Relaxed structures: W

In pure W, every W atom was replaced by Ti, Nb or Re. Each began in the structure of W, and the atoms and the lattice relaxed within its symmetry.

W (Pm-3n), relaxed in AM05 (Quantum ESPRESSO):
{"group": "Pm-3n", "cell": {"a": 5.029}, "sites": [["W", "2a", 0, 0, 0], ["W", "6c", 0, 0.5, 0.25]]}

W (Pm-3n), relaxed in TM (VASP):
{"group": "Pm-3n", "cell": {"a": 5.051}, "sites": [["W", "2a", 0, 0, 0], ["W", "6c", 0, 0.5, 0.25]]}

Ti (Pm-3n), spin-polarized, unstable to distortion according to a learned potential, relaxed in TM (VASP) (doubtful):
{"group": "Pm-3n", "cell": {"a": 5.181}, "sites": [["Ti", "2a", 0, 0, 0], ["Ti", "6c", 0, 0.5, 0.25]]}

Nb (Pm-3n), relaxed in TM (VASP):
{"group": "Pm-3n", "cell": {"a": 5.268}, "sites": [["Nb", "2a", 0, 0, 0], ["Nb", "6c", 0, 0.5, 0.25]]}

Re (Pm-3n), unstable to distortion according to a learned potential, relaxed in r2SCAN (our DFT code):
{"group": "Pm-3n", "cell": {"a": 4.924}, "sites": [["Re", "2a", 0, 0, 0], ["Re", "6c", 0, 0.5, 0.25]]}

Re (Pm-3n), unstable to distortion according to a learned potential, relaxed in PBEsol (our DFT code):
{"group": "Pm-3n", "cell": {"a": 4.908}, "sites": [["Re", "2a", 0, 0, 0], ["Re", "6c", 0, 0.5, 0.25]]}

Re (Pm-3n), unstable to distortion according to a learned potential, relaxed in AM05 (Quantum ESPRESSO):
{"group": "Pm-3n", "cell": {"a": 4.9}, "sites": [["Re", "2a", 0, 0, 0], ["Re", "6c", 0, 0.5, 0.25]]}

Re (Pm-3n), unstable to distortion according to a learned potential, relaxed in TM (VASP):
{"group": "Pm-3n", "cell": {"a": 4.908}, "sites": [["Re", "2a", 0, 0, 0], ["Re", "6c", 0, 0.5, 0.25]]}

Re (Pm-3n), unstable to distortion according to a learned potential, relaxed in HSE06 (our DFT code):
{"group": "Pm-3n", "cell": {"a": 4.902}, "sites": [["Re", "2a", 0, 0, 0], ["Re", "6c", 0, 0.5, 0.25]]}
